Relaxed structures: AgCu3Ni2Sn2

Hydrostatic pressure was applied to AgCu3Ni2Sn2. The atoms and the lattice relaxed at each pressure.

AgCu3Ni2Sn2 (Amm2), relaxed in LDA (CP2K):
{"group": "Amm2", "cell": {"a": 4.279, "b": 5.54, "c": 9.242}, "sites": [["Ag", "2a", 0, 0, 0.8492], ["Cu", "2b", 0.5, 0, 0.1489], ["Cu", "4e", 0.5, 0.2417, 0.9203], ["Ni", "4d", 0, 0.2491, 0.5872], ["Sn", "2a", 0, 0, 0.3314], ["Sn", "2b", 0.5, 0, 0.6556]]}

AgCu3Ni2Sn2 (Amm2), at 4 GPa, relaxed in PBE (VASP):
{"group": "Amm2", "cell": {"a": 4.355, "b": 5.634, "c": 9.36}, "sites": [["Ag", "2a", 0, 0, 0.8495], ["Cu", "2b", 0.5, 0, 0.1494], ["Cu", "4e", 0.5, 0.2433, 0.9187], ["Ni", "4d", 0, 0.247, 0.5881], ["Sn", "2a", 0, 0, 0.332], ["Sn", "2b", 0.5, 0, 0.6555]]}

AgCu3Ni2Sn2 (Amm2), at 4 GPa, relaxed in LDA (CP2K):
{"group": "Amm2", "cell": {"a": 4.253, "b": 5.49, "c": 9.154}, "sites": [["Ag", "2a", 0, 0, 0.8488], ["Cu", "2b", 0.5, 0, 0.1498], ["Cu", "4e", 0.5, 0.2426, 0.9196], ["Ni", "4d", 0, 0.2494, 0.5874], ["Sn", "2a", 0, 0, 0.3318], ["Sn", "2b", 0.5, 0, 0.6558]]}

AgCu3Ni2Sn2 (Amm2), at 8 GPa, relaxed in PBE (VASP):
{"group": "Amm2", "cell": {"a": 4.324, "b": 5.58, "c": 9.265}, "sites": [["Ag", "2a", 0, 0, 0.849], ["Cu", "2b", 0.5, 0, 0.1503], ["Cu", "4e", 0.5, 0.2437, 0.9181], ["Ni", "4d", 0, 0.2477, 0.5882], ["Sn", "2a", 0, 0, 0.3326], ["Sn", "2b", 0.5, 0, 0.6556]]}

AgCu3Ni2Sn2 (Amm2), at 8 GPa, relaxed in LDA (CP2K):
{"group": "Amm2", "cell": {"a": 4.228, "b": 5.448, "c": 9.078}, "sites": [["Ag", "2a", 0, 0, 0.8484], ["Cu", "2b", 0.5, 0, 0.1505], ["Cu", "4e", 0.5, 0.2433, 0.919], ["Ni", "4d", 0, 0.2496, 0.5875], ["Sn", "2a", 0, 0, 0.3323], ["Sn", "2b", 0.5, 0, 0.6558]]}

AgCu3Ni2Sn2 (Amm2), at 12 GPa, relaxed in PBE (VASP):
{"group": "Amm2", "cell": {"a": 4.296, "b": 5.532, "c": 9.184}, "sites": [["Ag", "2a", 0, 0, 0.8487], ["Cu", "2b", 0.5, 0, 0.1509], ["Cu", "4e", 0.5, 0.2441, 0.9176], ["Ni", "4d", 0, 0.2482, 0.5882], ["Sn", "2a", 0, 0, 0.333], ["Sn", "2b", 0.5, 0, 0.6556]]}

AgCu3Ni2Sn2 (Amm2), at 12 GPa, relaxed in LDA (CP2K):
{"group": "Amm2", "cell": {"a": 4.205, "b": 5.409, "c": 9.011}, "sites": [["Ag", "2a", 0, 0, 0.8481], ["Cu", "2b", 0.5, 0, 0.151], ["Cu", "4e", 0.5, 0.2438, 0.9186], ["Ni", "4d", 0, 0.2499, 0.5876], ["Sn", "2a", 0, 0, 0.3326], ["Sn", "2b", 0.5, 0, 0.6559]]}

AgCu3Ni2Sn2 (Amm2), at 16 GPa, relaxed in PBE (VASP):
{"group": "Amm2", "cell": {"a": 4.27, "b": 5.49, "c": 9.114}, "sites": [["Ag", "2a", 0, 0, 0.8484], ["Cu", "2b", 0.5, 0, 0.1514], ["Cu", "4e", 0.5, 0.2444, 0.9173], ["Ni", "4d", 0, 0.2487, 0.5883], ["Sn", "2a", 0, 0, 0.3334], ["Sn", "2b", 0.5, 0, 0.6557]]}

AgCu3Ni2Sn2 (Amm2), at 16 GPa, relaxed in SCAN (VASP):
{"group": "Amm2", "cell": {"a": 4.218, "b": 5.428, "c": 9.002}, "sites": [["Ag", "2a", 0, 0, 0.8465], ["Cu", "2b", 0.5, 0, 0.1545], ["Cu", "4e", 0.5, 0.2384, 0.9181], ["Ni", "4d", 0, 0.25, 0.5878], ["Sn", "2a", 0, 0, 0.3342], ["Sn", "2b", 0.5, 0, 0.653]]}

AgCu3Ni2Sn2 (Amm2), at 16 GPa, relaxed in LDA (CP2K):
{"group": "Amm2", "cell": {"a": 4.184, "b": 5.374, "c": 8.952}, "sites": [["Ag", "2a", 0, 0, 0.8478], ["Cu", "2b", 0.5, 0, 0.1515], ["Cu", "4e", 0.5, 0.2442, 0.9182], ["Ni", "4d", 0, 0.2498, 0.0877], ["Sn", "2a", 0, 0, 0.3329], ["Sn", "2b", 0.5, 0, 0.6559]]}
